Relaxed structures: Y2C

A uniaxial stress strained Y2C along [0001]. Positive strain is tensile. The atoms and the rest of the lattice relaxed, so that the only stress is the imposed one.

Y2C (R-3m), -3% uniaxial strain along [0001], relaxed in PBEsol (our DFT code):
{"group": "R-3m", "cell": {"a": 3.576, "c": 17.718}, "sites": [["C", "3a", 0, 0, 0], ["Y", "6c", 0, 0, 0.2587]]}

Y2C (R-3m), -3% uniaxial strain along [0001], relaxed in PBE (VASP):
{"group": "R-3m", "cell": {"a": 3.619, "c": 17.852}, "sites": [["C", "3a", 0, 0, 0], ["Y", "6c", 0, 0, 0.2587]]}

Y2C (R-3m), -3% uniaxial strain along [0001], relaxed in r2SCAN (our DFT code):
{"group": "R-3m", "cell": {"a": 3.632, "c": 17.837}, "sites": [["C", "3a", 0, 0, 0], ["Y", "6c", 0, 0, 0.2587]]}

Y2C (R-3m), -1.5% uniaxial strain along [0001], relaxed in PBEsol (our DFT code):
{"group": "R-3m", "cell": {"a": 3.569, "c": 17.992}, "sites": [["C", "3a", 0, 0, 0], ["Y", "6c", 0, 0, 0.2594]]}

Y2C (R-3m), -1.5% uniaxial strain along [0001], relaxed in PBE (VASP):
{"group": "R-3m", "cell": {"a": 3.612, "c": 18.128}, "sites": [["C", "3a", 0, 0, 0], ["Y", "6c", 0, 0, 0.2594]]}

Y2C (R-3m), -1.5% uniaxial strain along [0001], relaxed in r2SCAN (our DFT code):
{"group": "R-3m", "cell": {"a": 3.625, "c": 18.113}, "sites": [["C", "3a", 0, 0, 0], ["Y", "6c", 0, 0, 0.2594]]}

Y2C (R-3m), +1.5% uniaxial strain along [0001], relaxed in PBEsol (our DFT code):
{"group": "R-3m", "cell": {"a": 3.557, "c": 18.54}, "sites": [["C", "3a", 0, 0, 0], ["Y", "6c", 0, 0, 0.261]]}

Y2C (R-3m), +1.5% uniaxial strain along [0001], relaxed in PBE (VASP):
{"group": "R-3m", "cell": {"a": 3.6, "c": 18.68}, "sites": [["C", "3a", 0, 0, 0], ["Y", "6c", 0, 0, 0.261]]}

Y2C (R-3m), +1.5% uniaxial strain along [0001], relaxed in r2SCAN (our DFT code):
{"group": "R-3m", "cell": {"a": 3.613, "c": 18.665}, "sites": [["C", "3a", 0, 0, 0], ["Y", "6c", 0, 0, 0.2608]]}

Y2C (R-3m), +3% uniaxial strain along [0001], relaxed in PBEsol (our DFT code):
{"group": "R-3m", "cell": {"a": 3.552, "c": 18.814}, "sites": [["C", "3a", 0, 0, 0], ["Y", "6c", 0, 0, 0.2618]]}

Y2C (R-3m), +3% uniaxial strain along [0001], relaxed in PBE (VASP):
{"group": "R-3m", "cell": {"a": 3.596, "c": 18.956}, "sites": [["C", "3a", 0, 0, 0], ["Y", "6c", 0, 0, 0.2618]]}

Y2C (R-3m), +3% uniaxial strain along [0001], relaxed in r2SCAN (our DFT code):
{"group": "R-3m", "cell": {"a": 3.608, "c": 18.94}, "sites": [["C", "3a", 0, 0, 0], ["Y", "6c", 0, 0, 0.2616]]}

Y2C (R-3m), +3% uniaxial strain along [0001], other dimensions held, relaxed in PBEsol (our DFT code):
{"group": "R-3m", "cell": {"a": 3.562, "c": 18.814}, "sites": [["C", "3a", 0, 0, 0], ["Y", "6c", 0, 0, 0.2619]]}

Y2C (R-3m), +3% uniaxial strain along [0001], other dimensions held, relaxed in PBE (VASP):
{"group": "R-3m", "cell": {"a": 3.606, "c": 18.956}, "sites": [["C", "3a", 0, 0, 0], ["Y", "6c", 0, 0, 0.2619]]}

Y2C (R-3m), +3% uniaxial strain along [0001], other dimensions held, relaxed in r2SCAN (our DFT code):
{"group": "R-3m", "cell": {"a": 3.618, "c": 18.94}, "sites": [["C", "3a", 0, 0, 0], ["Y", "6c", 0, 0, 0.2617]]}
